Crystal record: HfTaWMo (Pm)

This crystal was modelled from TiTaWMo (Pm; itself made from WMo by substitution) by replacing Ti by Hf.

Our DFT code relaxed the cell in r2SCAN, with our DFT code's soft PAW datasets, plane waves to 500 eV, Gaussian smearing of 0.1 eV. A copy was also relaxed with PBEsol (our DFT code).

Computing times, on virtual CPUs of a shared AMD EPYC server
Method | k-points | One run
r2SCAN (our DFT code) | 13×8×7 | 2 min on 1 CPU
PBEsol (our DFT code) | 13×8×7 | 75 s on 1 CPU
r2SCAN+rVV10 (VASP) | 13×8×7 | not given
TM (VASP) | 13×8×7 | not given
HSE06 (our DFT code) | 11×7×6 | 94 s on 4 CPUs
HSE12s (our DFT code) | 11×7×6 | 90 s on 4 CPUs
PBEsol+DMFT (w2dynamics) | 12×8×6 | not given
One run is the wall time to compute the 4-atom cell from scratch, at fixed geometry with those k-points, plus any analysis of its bands, orbitals and charges, which differs between methods. DMFT's k-points and times are for primitive cells, which can have fewer atoms, and one run covers its bands and all the iterations of its loop.

The plasma energy is the unscreened one, from the bands' slopes on the Fermi surface, which was sampled on a fine grid of its own, and not on the k-mesh. It is not the plasmon's energy, which is shifted by transitions between bands. Among metals that have been measured, Drude fits to optical data mostly come within 10% of such values for simple and noble metals. They are up to about 40% lower for transition metals and their compounds, and lower still for strongly correlated ones. The mean over directions is a root mean square. Spin-orbit coupling can matter with Hf, Ta and W: in tests on metals with 5d elements, it lowered the plasma energy by 5% typically and 17% at most. The resistivity is only the part that phonons cause in a perfect, ordered crystal, by the Boltzmann equation with harmonic phonons and no thermal expansion. In tests, half of 74 compounds measured 1.1 to 2 times r2SCAN's value, or 1.2 to 2.1 times PBEsol's, in part from their defects. A quarter measured more, carbides often several times as much, and a few about a third less than was computed. Spin-orbit coupling is left out, and can matter with Hf or Ta or W: in tests with Ta, W, Re, Ir and Pt, leaving it out put the resistivity 4 to 36% low. The mean over directions is the inverse of the mean conductivity, and is near a polycrystal's value.

The crystal is monoclinic (Pm). Its primitive cell in fractional coordinates:
a, b, c = 2.899, 4.561, 5.395 Å; α, β, γ = 90°, 101.28°, 90°
Hf 0.7714 0.5 0.2464
Mo 0.0164 0 0.9921
Ta 0.4778 0 0.5067
W 0.2344 0.5 0.7547

At 0 K, r2SCAN finds no imaginary vibration in a supercell of 120 atoms. In r2SCAN it is unstable against its elements.

Formation energy (eV/atom): r2SCAN gives 0.044, PBEsol gives 0.029
Volume per atom (Å³): r2SCAN gives 17.49, PBEsol gives 17.09
Resistivity from phonons at 300 K (mean over directions), in μΩ cm: r2SCAN gives 20.1, PBEsol gives 17.6
Drude plasma energy (mean over directions), in eV: r2SCAN gives 6.17, PBEsol gives 6.38

It has no band gap in r2SCAN. It has none in HSE06 or HSE12s either. Dynamical mean-field theory (PBEsol+DMFT in w2dynamics; U = 3.2 eV and J = 0.53 eV on Mo d) describes the paramagnet at 600 K. Such results depend on U and J. The paramagnet is a Fermi liquid. It has a mass enhancement of 1.0 and no large unscreened d moment.